Relaxed structures: Pd3Sn

In Pd3Sn, a fraction x of the Sn atoms was replaced by In. Every composition used one cell of 12 atoms with 3 of these sites, and the atoms and the lattice relaxed.

Pd3Sn (R-3m), relaxed in optPBE-vdW (VASP):
{"group": "R-3m", "cell": {"a": 5.734, "c": 7.033}, "sites": [["Pd", "9e", 0, 0.5, 0], ["Sn", "3a", 0, 0, 0]]}

Pd3Sn (R-3m), relaxed in HSE06 (our DFT code):
{"group": "R-3m", "cell": {"a": 5.647, "c": 6.937}, "sites": [["Pd", "9e", 0, 0.5, 0], ["Sn", "3a", 0, 0, 0]]}

Pd3Sn (R-3m), relaxed in HISS (our DFT code):
{"group": "R-3m", "cell": {"a": 5.635, "c": 6.92}, "sites": [["Pd", "9e", 0, 0.5, 0], ["Sn", "3a", 0, 0, 0]]}

Pd9InSn2 (P-3m1), relaxed in PBEsol (our DFT code):
{"group": "P-3m1", "cell": {"a": 5.615, "c": 6.886}, "sites": [["In", "1a", 0, 0, 0], ["Pd", "3e", 0, 0.5, 0], ["Pd", "6i", 0.1668, 0.3337, 0.334], ["Sn", "2d", "1/3", "2/3", 0.6683]]}

Pd9InSn2 (P-3m1), relaxed in optPBE-vdW (VASP):
{"group": "P-3m1", "cell": {"a": 5.732, "c": 7.03}, "sites": [["In", "1a", 0, 0, 0], ["Pd", "3e", 0, 0.5, 0], ["Pd", "6i", 0.1668, 0.3337, 0.3341], ["Sn", "2d", "1/3", "2/3", 0.6685]]}

Pd9InSn2 (P-3m1), relaxed in HSE06 (our DFT code):
{"group": "P-3m1", "cell": {"a": 5.651, "c": 6.937}, "sites": [["In", "1a", 0, 0, 0], ["Pd", "3e", 0, 0.5, 0], ["Pd", "6i", 0.1671, 0.3342, 0.3349], ["Sn", "2d", "1/3", "2/3", 0.6702]]}

Pd9In2Sn (P-3m1), relaxed in HSE06 (our DFT code):
{"group": "P-3m1", "cell": {"a": 5.661, "c": 6.923}, "sites": [["In", "2d", "1/3", "2/3", 0.1626], ["Pd", "3f", 0, 0.5, 0.5], ["Pd", "6i", 0.166, 0.332, 0.8314], ["Sn", "1b", 0, 0, 0.5]]}

Pd9In2Sn (P-3m1), relaxed in HISS (our DFT code):
{"group": "P-3m1", "cell": {"a": 5.653, "c": 6.907}, "sites": [["In", "2d", "1/3", "2/3", 0.1622], ["Pd", "3f", 0, 0.5, 0.5], ["Pd", "6i", 0.166, 0.3319, 0.8314], ["Sn", "1b", 0, 0, 0.5]]}
